Relaxed structures: BaSrPt2As2

One point defect at a time was put into BaSrPt2As2: Ba-on-Sr antisite; Ba vacancy; Pt vacancy. The perfect cell has 24 atoms. Its lattice was held, and the atoms relaxed.

A neutral Ba-on-Sr antisite in BaSrPt2As2 (P-3m1), 24-atom cell, relaxed in PBEsol (VASP):
{"group": "P-3m1", "cell": {"a": 8.541, "c": 9.246}, "sites": [["As", "2d", "1/3", "2/3", 0.7315], ["As", "6i", 0.1676, 0.3351, 0.2515], ["Ba", "1a", 0, 0, 0], ["Ba", "1b", 0, 0, 0.5], ["Ba", "3e", 0, 0.5, 0], ["Pt", "2d", "1/3", "2/3", 0.2641], ["Pt", "6i", 0.1675, 0.3349, 0.7413], ["Sr", "3f", 0, 0.5, 0.5]]}

A neutral Ba vacancy in BaSrPt2As2 (P-3m1), 24-atom cell, relaxed in PBEsol (VASP):
{"group": "P-3m1", "cell": {"a": 8.541, "c": 9.246}, "sites": [["As", "2d", "1/3", "2/3", 0.7485], ["As", "6i", 0.1656, 0.3311, 0.2617], ["Ba", "3e", 0, 0.5, 0], ["Pt", "2d", "1/3", "2/3", 0.2578], ["Pt", "6i", 0.1667, 0.3333, 0.7324], ["Sr", "1b", 0, 0, 0.5], ["Sr", "3f", 0, 0.5, 0.5]]}

A neutral Pt vacancy in BaSrPt2As2 (P-3m1), 24-atom cell, relaxed in PBEsol (VASP):
{"group": "P3m1", "cell": {"a": 8.541, "c": 9.246}, "sites": [["As", "1a", 0, 0, 0.2622], ["As", "1c", "2/3", "1/3", 0.7466], ["As", "3d", 0.1698, 0.3395, 0.7401], ["As", "3d", 0.5005, 0.0009, 0.2567], ["Ba", "1b", "1/3", "2/3", 0.9988], ["Ba", "3d", 0.3299, 0.165, 0.9963], ["Pt", "1c", "2/3", "1/3", 0.2643], ["Pt", "3d", 0.1668, 0.3336, 0.2632], ["Pt", "3d", 0.5012, 0.0024, 0.7369], ["Sr", "1b", "1/3", "2/3", 0.5012], ["Sr", "3d", 0.3321, 0.166, 0.5035]]}
